Relaxed structures: Au2Sb

Films of Au2Sb with (11-20) faces were cut to different thicknesses. Each has the bulk's composition, and bare surfaces. The in-plane lattice was held at the bulk's, and all atoms relaxed.

The (11-20) surface of Au2Sb (P63/mmc), 4.2 Å film, relaxed in r2SCAN:
12
Lattice="8.8643 0 0 0 7.1595 0 0 0 15.0778" pbc="T T F"
Sb 6.648 2.366 6.117
Sb 2.216 4.794 6.117
Au 0.886 2.616 7.041
Au 3.546 2.616 7.041
Au 5.318 4.543 7.041
Au 7.978 4.543 7.041
Au 5.318 0.964 8.037
Au 7.978 0.964 8.037
Au 0.886 6.196 8.037
Au 3.546 6.196 8.037
Sb 2.216 1.214 8.961
Sb 6.648 5.945 8.961

The (11-20) surface of Au2Sb (P63/mmc), 4.2 Å film, relaxed in PBEsol:
12
Lattice="8.56 0 0 0 7.1837 0 0 0 15.0778" pbc="T T F"
Sb 6.42 2.319 6.161
Sb 2.14 4.865 6.161
Au 0.822 2.575 6.88
Au 3.458 2.575 6.88
Au 5.102 4.609 6.88
Au 7.738 4.609 6.88
Au 5.102 1.017 8.197
Au 7.738 1.017 8.197
Au 0.822 6.167 8.197
Au 3.458 6.167 8.197
Sb 2.14 1.273 8.917
Sb 6.42 5.911 8.917

The (11-20) surface of Au2Sb (P63/mmc), 6.2 Å film, relaxed in r2SCAN:
18
Lattice="8.8643 0 0 0 7.1595 0 0 0 17.1556" pbc="T T F"
Sb 6.648 3.44 6.379
Sb 2.216 3.72 6.379
Au 5.118 1.201 6.783
Au 8.178 1.201 6.783
Au 0.686 5.959 6.783
Au 3.746 5.959 6.783
Sb 2.216 0.196 8.578
Au 0.859 2.6 8.578
Au 3.574 2.6 8.578
Au 5.291 4.56 8.578
Au 8.006 4.56 8.578
Sb 6.648 6.964 8.578
Au 5.118 1.201 10.373
Au 8.178 1.201 10.373
Au 0.686 5.959 10.373
Au 3.746 5.959 10.373
Sb 6.648 3.44 10.777
Sb 2.216 3.72 10.777

The (11-20) surface of Au2Sb (P63/mmc), 6.2 Å film, relaxed in PBEsol:
18
Lattice="8.56 0 0 0 7.1837 0 0 0 17.1556" pbc="T T F"
Sb 6.42 3.506 6.392
Sb 2.14 3.677 6.392
Au 4.954 1.206 6.737
Au 7.886 1.206 6.737
Au 0.674 5.977 6.737
Au 3.606 5.977 6.737
Sb 2.14 0.188 8.578
Au 0.793 2.57 8.578
Au 3.487 2.57 8.578
Au 5.073 4.614 8.578
Au 7.767 4.614 8.578
Sb 6.42 6.996 8.578
Au 4.954 1.206 10.418
Au 7.886 1.206 10.418
Au 0.674 5.977 10.418
Au 3.606 5.977 10.418
Sb 6.42 3.506 10.764
Sb 2.14 3.677 10.764

The (11-20) surface of Au2Sb (P63/mmc), 8.3 Å film, relaxed in r2SCAN:
24
Lattice="8.8643 0 0 0 7.1595 0 0 0 19.2335" pbc="T T F"
Sb 6.648 3.513 6.486
Sb 2.216 3.647 6.486
Au 5.104 1.223 6.692
Au 8.193 1.223 6.692
Au 0.672 5.936 6.692
Au 3.761 5.936 6.692
Sb 2.216 0.115 8.491
Sb 6.648 7.044 8.491
Au 0.77 2.482 8.673
Au 3.662 2.482 8.673
Au 5.203 4.677 8.673
Au 8.094 4.677 8.673
Au 5.203 1.097 10.561
Au 8.094 1.097 10.561
Au 0.77 6.062 10.561
Au 3.662 6.062 10.561
Sb 6.648 3.464 10.742
Sb 2.216 3.695 10.742
Au 0.672 2.356 12.542
Au 3.761 2.356 12.542
Au 5.104 4.803 12.542
Au 8.193 4.803 12.542
Sb 2.216 0.067 12.747
Sb 6.648 7.092 12.747

The (11-20) surface of Au2Sb (P63/mmc), 8.3 Å film, relaxed in PBEsol:
24
Lattice="8.56 0 0 0 7.1837 0 0 0 19.2335" pbc="T T F"
Sb 2.14 3.579 6.468
Sb 6.42 3.605 6.468
Au 4.915 1.265 6.657
Au 7.925 1.265 6.657
Au 0.635 5.918 6.657
Au 3.645 5.918 6.657
Sb 2.14 0.104 8.456
Sb 6.42 7.079 8.456
Au 0.739 2.485 8.685
Au 3.541 2.485 8.685
Au 5.019 4.699 8.685
Au 7.821 4.699 8.685
Au 5.019 1.107 10.548
Au 7.821 1.107 10.548
Au 0.739 6.076 10.548
Au 3.541 6.076 10.548
Sb 6.42 3.487 10.777
Sb 2.14 3.696 10.777
Au 0.635 2.326 12.577
Au 3.645 2.326 12.577
Au 4.915 4.857 12.577
Au 7.925 4.857 12.577
Sb 6.42 0.013 12.766
Sb 2.14 7.171 12.766

The (11-20) surface of Au2Sb (P63/mmc), 10.4 Å film, relaxed in r2SCAN:
30
Lattice="8.8643 0 0 0 7.1595 0 0 0 21.3113" pbc="T T F"
Sb 6.648 3.42 6.35
Sb 2.216 3.739 6.35
Au 5.204 1.123 6.753
Au 8.092 1.123 6.753
Au 0.772 6.037 6.753
Au 3.66 6.037 6.753
Au 0.817 2.513 8.497
Au 3.615 2.513 8.497
Au 5.249 4.647 8.497
Au 8.047 4.647 8.497
Sb 2.216 0.067 8.765
Sb 6.648 7.093 8.765
Au 4.958 1.278 10.656
Au 8.339 1.278 10.656
Sb 6.648 3.483 10.656
Sb 2.216 3.677 10.656
Au 0.525 5.881 10.656
Au 3.907 5.881 10.656
Sb 2.216 0.067 12.546
Sb 6.648 7.093 12.546
Au 0.817 2.513 12.815
Au 3.615 2.513 12.815
Au 5.249 4.647 12.815
Au 8.047 4.647 12.815
Au 5.204 1.123 14.558
Au 8.092 1.123 14.558
Au 0.772 6.037 14.558
Au 3.66 6.037 14.558
Sb 6.648 3.42 14.961
Sb 2.216 3.739 14.961

The (11-20) surface of Au2Sb (P63/mmc), 10.4 Å film, relaxed in PBEsol:
30
Lattice="8.56 0 0 0 7.1837 0 0 0 21.3113" pbc="T T F"
Sb 6.42 3.487 6.386
Sb 2.14 3.696 6.386
Au 5.009 1.141 6.687
Au 7.831 1.141 6.687
Au 0.729 6.042 6.687
Au 3.551 6.042 6.687
Au 0.752 2.489 8.516
Au 3.528 2.489 8.516
Au 5.032 4.695 8.516
Au 7.808 4.695 8.516
Sb 2.14 0.053 8.727
Sb 6.42 7.131 8.727
Au 4.815 1.269 10.656
Au 8.025 1.269 10.656
Sb 6.42 3.535 10.656
Sb 2.14 3.649 10.656
Au 0.535 5.915 10.656
Au 3.745 5.915 10.656
Sb 2.14 0.053 12.584
Sb 6.42 7.131 12.584
Au 0.752 2.489 12.795
Au 3.528 2.489 12.795
Au 5.032 4.695 12.795
Au 7.808 4.695 12.795
Au 5.009 1.141 14.624
Au 7.831 1.141 14.624
Au 0.729 6.042 14.624
Au 3.551 6.042 14.624
Sb 6.42 3.487 14.925
Sb 2.14 3.696 14.925
